Crystal record: HfVMo2N2 (Amm2)

HfVMo2N2 was modelled from TiVMo2N2 (Amm2; itself made from Ti2N by substitution) by replacing Ti by Hf.

The geometry is from r2SCAN (our DFT code, 500 eV cutoff) under symmetry constraints. Values from the hybrid HSE06 (our DFT code) and PBEsol (our DFT code) follow a separate relaxation.

Computing times, on virtual CPUs of a shared AMD EPYC server
Method | k-points | One run
r2SCAN (our DFT code) | 13×8×8 | 1.8 min on 1 CPU
r2SCAN (VASP) | 13×8×8 | not given
PBEsol (our DFT code) | 13×8×8 | 67 s on 1 CPU
SCAN+rVV10 (VASP) | 13×8×8 | not given
r2SCAN+SOC (our DFT code) | 13×8×8 | 3.4 min on 4 CPUs
HSE06 (our DFT code) | 11×7×7 | 68 s on 6 CPUs
HISS (our DFT code) | 11×7×7 | 84 s on 4 CPUs
RPA@r2SCAN (VASP) | n/a | not given
PBEsol+DMFT (w2dynamics) | 14×8×8 | not given
One run is the wall time to compute the 6-atom cell from scratch, at fixed geometry with those k-points, plus any analysis of its bands, orbitals and charges, which differs between methods. The RPA's time for a cell covers about twenty starts of its program, on the primitive cell and several k-meshes, which count as one run. DMFT's k-points and times are for primitive cells, which can have fewer atoms, and one run covers its bands and all the iterations of its loop.

A machine-learned potential finds that this structure, once disturbed, distorts and gains at least 70 meV per atom. HSE06 tends to make a metal's bands too wide and its moments too large, so a GGA is often nearer to measurement. The density of states is a broadened average over interpolated bands, and can be 20% or more from the value at the Fermi level itself.

data_HfVMo2N2
_symmetry_space_group_name_H-M 'Amm2'
_symmetry_Int_Tables_number 38
_cell_length_a 3.012
_cell_length_b 7.138
_cell_length_c 7.022
_cell_angle_alpha 90
_cell_angle_beta 90
_cell_angle_gamma 90
loop_
_atom_site_label
_atom_site_fract_x
_atom_site_fract_y
_atom_site_fract_z
N1 0.5 0 0.4751
N2 0 0 0.0228
Hf1 0 0 0.7124
V1 0 0 0.2915
Mo1 0.5 0.2853 0.4991

Property | Method and value
Formation energy (eV/atom) | r2SCAN gives −0.717, HSE06 gives −0.647, PBEsol gives −0.765
Volume per atom (Å³) | r2SCAN gives 12.58, HSE06 gives 12.38, PBEsol gives 12.35
Density of states at E_F (states/eV per atom) | r2SCAN gives 0.66, HSE06 gives 0.50, PBEsol gives 0.69
Highest phonon at Γ (cm⁻¹) | PBEsol gives 704

It has no band gap in r2SCAN, and the states at the Fermi level are mainly Mo d and V d. It has none in HSE06 or HISS either. Dynamical mean-field theory (PBEsol+DMFT in w2dynamics; U = 3.7 eV and J = 0.53 eV on Mo d; U = 5.8 eV and J = 0.64 eV on V d; a static U of 6 eV on N p) describes the paramagnet at 600 K. Such results depend on U and J, and some true Mott insulators stay metals. The paramagnet is a Fermi liquid. It has a mass enhancement of 1.2 and no large unscreened d moment.

At 0 K, PBEsol finds it unstable, with imaginary vibration at the zone centre (down to 62i cm⁻¹). The RPA's numerical error is about 5 meV per atom in a crystal with a clear gap and 15 in one without, or at times three times that, so it doesn't resolve smaller differences. In RPA@r2SCAN (VASP), at the r2SCAN geometry, this crystal's formation energy from the elements is −0.630 eV/atom.